Relaxed structures: CoCN2

One point defect at a time was put into CoCN2: N vacancy; C-on-N antisite; Co vacancy. The perfect cell has 32 atoms. Its lattice was held, and the atoms relaxed.

A neutral N vacancy in CoCN2 (P63/mmc), 32-atom cell, spin-polarized, relaxed in r2SCAN:
{"group": "P3m1", "cell": {"a": 5.976, "c": 9.147}, "sites": [["C", "1a", 0, 0, 0.1853], ["C", "1c", "2/3", "1/3", 0.7569], ["C", "3d", 0.16, 0.32, 0.7537], ["C", "3d", 0.5005, 0.001, 0.2535], ["Co", "1b", "1/3", "2/3", 0.0003], ["Co", "1b", "1/3", "2/3", 0.5069], ["Co", "3d", 0.2933, 0.1467, 0.02], ["Co", "3d", 0.3103, 0.1551, 0.4935], ["N", "1a", 0, 0, 0.3192], ["N", "1c", "2/3", "1/3", 0.6223], ["N", "1c", "2/3", "1/3", 0.89], ["N", "3d", 0.1618, 0.3236, 0.6204], ["N", "3d", 0.1621, 0.3242, 0.8867], ["N", "3d", 0.5007, 0.0014, 0.3865], ["N", "3d", 0.5014, 0.0028, 0.1206]]}

A neutral N vacancy in CoCN2 (P63/mmc), 32-atom cell, spin-polarized, relaxed in PBEsol:
{"group": "P3m1", "cell": {"a": 5.876, "c": 9.157}, "sites": [["C", "1a", 0, 0, 0.1728], ["C", "1c", "2/3", "1/3", 0.7569], ["C", "3d", 0.0022, 0.5011, 0.2547], ["C", "3d", 0.162, 0.3239, 0.7543], ["Co", "1b", "1/3", "2/3", 0.0006], ["Co", "1b", "1/3", "2/3", 0.5057], ["Co", "3d", 0.3064, 0.1532, 0.014], ["Co", "3d", 0.3291, 0.1646, 0.5038], ["N", "1a", 0, 0, 0.3071], ["N", "1c", "2/3", "1/3", 0.6192], ["N", "1c", "2/3", "1/3", 0.8923], ["N", "3d", 0.0013, 0.5006, 0.1193], ["N", "3d", 0.0025, 0.5013, 0.3898], ["N", "3d", 0.1625, 0.3249, 0.6176], ["N", "3d", 0.1638, 0.3275, 0.8902]]}

A neutral C-on-N antisite in CoCN2 (P63/mmc), 32-atom cell, relaxed in r2SCAN:
{"group": "P3m1", "cell": {"a": 5.976, "c": 9.147}, "sites": [["C", "1a", 0, 0, 0.1134], ["C", "1a", 0, 0, 0.2551], ["C", "1c", "2/3", "1/3", 0.7475], ["C", "3d", 0.0013, 0.5007, 0.2491], ["C", "3d", 0.1666, 0.3331, 0.7503], ["Co", "1b", "1/3", "2/3", 0.5001], ["Co", "1b", "1/3", "2/3", 0.9997], ["Co", "3d", 0.3274, 0.1637, 0.0026], ["Co", "3d", 0.331, 0.1655, 0.5], ["N", "1a", 0, 0, 0.3909], ["N", "1c", "2/3", "1/3", 0.6124], ["N", "1c", "2/3", "1/3", 0.8808], ["N", "3d", 0.0015, 0.5008, 0.3835], ["N", "3d", 0.1669, 0.3339, 0.6155], ["N", "3d", 0.167, 0.334, 0.8847], ["N", "3d", 0.5004, 0.0008, 0.1143]]}

A neutral C-on-N antisite in CoCN2 (P63/mmc), 32-atom cell, relaxed in PBEsol:
{"group": "P3m1", "cell": {"a": 5.876, "c": 9.157}, "sites": [["C", "1a", 0, 0, 0.1123], ["C", "1a", 0, 0, 0.2551], ["C", "1c", "2/3", "1/3", 0.7473], ["C", "3d", 0.0017, 0.5009, 0.2493], ["C", "3d", 0.1666, 0.3332, 0.7501], ["Co", "1b", "1/3", "2/3", 0.5], ["Co", "1b", "1/3", "2/3", 0.9991], ["Co", "3d", 0.3265, 0.1632, 0.003], ["Co", "3d", 0.3315, 0.1657, 0.5006], ["N", "1a", 0, 0, 0.391], ["N", "1c", "2/3", "1/3", 0.6111], ["N", "1c", "2/3", "1/3", 0.8814], ["N", "3d", 0.0019, 0.501, 0.3845], ["N", "3d", 0.1668, 0.3335, 0.6145], ["N", "3d", 0.1674, 0.3347, 0.8854], ["N", "3d", 0.5005, 0.0011, 0.1135]]}

A neutral Co vacancy in CoCN2 (P63/mmc), 32-atom cell, relaxed in r2SCAN:
{"group": "P-3m1", "cell": {"a": 5.976, "c": 9.147}, "sites": [["C", "2d", "1/3", "2/3", 0.7492], ["C", "6i", 0.1684, 0.3368, 0.2512], ["Co", "1b", 0, 0, 0.5], ["Co", "3e", 0, 0.5, 0], ["Co", "3f", 0, 0.5, 0.5], ["N", "2d", "1/3", "2/3", 0.6144], ["N", "2d", "1/3", "2/3", 0.8833], ["N", "6i", 0.1626, 0.3252, 0.3885], ["N", "6i", 0.1808, 0.3616, 0.1205]]}

A neutral Co vacancy in CoCN2 (P63/mmc), 32-atom cell, relaxed in PBEsol:
{"group": "P-3m1", "cell": {"a": 5.876, "c": 9.157}, "sites": [["C", "2d", "1/3", "2/3", 0.7489], ["C", "6i", 0.1683, 0.3367, 0.2509], ["Co", "1b", 0, 0, 0.5], ["Co", "3e", 0, 0.5, 0], ["Co", "3f", 0, 0.5, 0.5], ["N", "2d", "1/3", "2/3", 0.6132], ["N", "2d", "1/3", "2/3", 0.8839], ["N", "6i", 0.1623, 0.3246, 0.3888], ["N", "6i", 0.1815, 0.363, 0.1192]]}
